Relaxed structures: CaO

In CaO, a fraction x of the O atoms was replaced by Te. Every composition used one cell of 8 atoms with 4 of these sites, and the atoms and the lattice relaxed.

CaO (Fm-3m), relaxed in MS1 (VASP):
{"group": "Fm-3m", "cell": {"a": 4.842}, "sites": [["Ca", "4a", 0, 0, 0], ["O", "4b", 0, 0, 0.5]]}

Ca4TeO3 (Pm-3m), unstable to distortion according to a learned potential, relaxed in LDA (GPAW):
{"group": "Pm-3m", "cell": {"a": 5.287}, "sites": [["Ca", "1a", 0, 0, 0], ["Ca", "3c", 0, 0.5, 0.5], ["O", "3d", 0, 0, 0.5], ["Te", "1b", 0.5, 0.5, 0.5]]}

Ca4TeO3 (Pm-3m), unstable to distortion according to a learned potential, relaxed in MS1 (VASP):
{"group": "Pm-3m", "cell": {"a": 5.442}, "sites": [["Ca", "1a", 0, 0, 0], ["Ca", "3c", 0, 0.5, 0.5], ["O", "3d", 0, 0, 0.5], ["Te", "1b", 0.5, 0.5, 0.5]]}

Ca4TeO3 (Pm-3m), unstable to distortion according to a learned potential, relaxed in HSE06 (VASP):
{"group": "Pm-3m", "cell": {"a": 5.405}, "sites": [["Ca", "1a", 0, 0, 0], ["Ca", "3c", 0, 0.5, 0.5], ["O", "3d", 0, 0, 0.5], ["Te", "1b", 0.5, 0.5, 0.5]]}

Ca2TeO (P4/mmm), relaxed in LDA (GPAW):
{"group": "P4/mmm", "cell": {"a": 4.02, "c": 5.699}, "sites": [["Ca", "1a", 0, 0, 0], ["Ca", "1d", 0.5, 0.5, 0.5], ["O", "1c", 0.5, 0.5, 0], ["Te", "1b", 0, 0, 0.5]]}

Ca2TeO (P4/mmm), relaxed in MS1 (VASP):
{"group": "P4/mmm", "cell": {"a": 4.152, "c": 5.876}, "sites": [["Ca", "1a", 0, 0, 0], ["Ca", "1d", 0.5, 0.5, 0.5], ["O", "1c", 0.5, 0.5, 0], ["Te", "1b", 0, 0, 0.5]]}

Ca2TeO (P4/mmm), relaxed in HSE06 (VASP):
{"group": "P4/mmm", "cell": {"a": 4.119, "c": 5.832}, "sites": [["Ca", "1a", 0, 0, 0], ["Ca", "1d", 0.5, 0.5, 0.5], ["O", "1c", 0.5, 0.5, 0], ["Te", "1b", 0, 0, 0.5]]}

Ca4Te3O (Pm-3m), unstable to distortion according to a learned potential, relaxed in LDA (GPAW):
{"group": "Pm-3m", "cell": {"a": 5.987}, "sites": [["Ca", "1b", 0.5, 0.5, 0.5], ["Ca", "3d", 0, 0, 0.5], ["O", "1a", 0, 0, 0], ["Te", "3c", 0, 0.5, 0.5]]}

Ca4Te3O (Pm-3m), unstable to distortion according to a learned potential, relaxed in MS1 (VASP):
{"group": "Pm-3m", "cell": {"a": 6.189}, "sites": [["Ca", "1b", 0.5, 0.5, 0.5], ["Ca", "3d", 0, 0, 0.5], ["O", "1a", 0, 0, 0], ["Te", "3c", 0, 0.5, 0.5]]}

Ca4Te3O (Pm-3m), unstable to distortion according to a learned potential, relaxed in HSE06 (VASP):
{"group": "Pm-3m", "cell": {"a": 6.139}, "sites": [["Ca", "1b", 0.5, 0.5, 0.5], ["Ca", "3d", 0, 0, 0.5], ["O", "1a", 0, 0, 0], ["Te", "3c", 0, 0.5, 0.5]]}

CaTe (Fm-3m), relaxed in MS1 (VASP):
{"group": "Fm-3m", "cell": {"a": 6.432}, "sites": [["Ca", "4a", 0, 0, 0], ["Te", "4b", 0, 0, 0.5]]}
